Crystal record: RhPtCu2Al2 (Fmm2)

This crystal was built from RuPtCu2Al2 (Fmm2; itself made from Al2Cu by substitution) by replacing Ru by Rh.

Method
Structure relaxed by r2SCAN in our DFT code. Relaxed separately: the hybrid HSE06 (our DFT code), the hybrid HSEsol+SOC (our DFT code) and the machine-learned potential PET-OMAD-S.

Computing times, on virtual CPUs of a shared AMD EPYC server
Method | k-points | One run
r2SCAN (our DFT code) | 9×9×9 | 90 s on 1 CPU
r2SCAN (VASP) | 9×9×9 | not given
TM (VASP) | 9×9×9 | not given
HSE06 (our DFT code) | 7×7×7 | 73 s on 4 CPUs
HSEsol+SOC (our DFT code) | 7×7×7 | 3.4 min on 16 CPUs
PET-OMAD-S | n/a | under 1 s on 1 CPU
One run is the wall time to compute the 6-atom cell from scratch, at fixed geometry with those k-points, plus any analysis of its bands, orbitals and charges, which differs between methods.

A machine-learned potential finds that this structure, once disturbed, distorts and gains at least 337 meV per atom. HSE06 tends to make a metal's bands too wide and its moments too large, so a GGA is often nearer to measurement. HSEsol+SOC tends to make a metal's bands too wide and its moments too large, so a GGA is often nearer to measurement. HSEsol is HSE06's screened hybrid on PBEsol in place of PBE. The density of states is a broadened average over interpolated bands, and can be 20% or more from the value at the Fermi level itself. The k-mesh alone can make changes of about 3% in the density of states, so its trend here is hardly resolved.

Structure
Orthorhombic, Fmm2 (No. 42), with a = 5.138 Å, b = 9.241 Å, c = 7.204 Å
Al 8c (0, 0.138, 0.001)
Cu 8b (1/4, 1/4, 0.251)
Rh 4a (0, 0, 0.300)
Pt 4a (0, 0, 0.696)

Properties
Method | Formation energy (eV/atom) | Volume per atom (Å³) | Density of states at E_F (states/eV per atom)
r2SCAN | −0.235 | 14.25 | 0.49
HSE06 | −0.295 | 14.44 | 0.34
HSEsol+SOC | n/a | 13.93 | 0.36
PET-OMAD-S | −0.221 | 13.96 | n/a

It has no band gap in r2SCAN. It has none in HSE06 or HSEsol+SOC either.

Stability
At 0 K, PET-OMAD-S finds it unstable, with imaginary vibration at the zone centre (down to 129i cm⁻¹).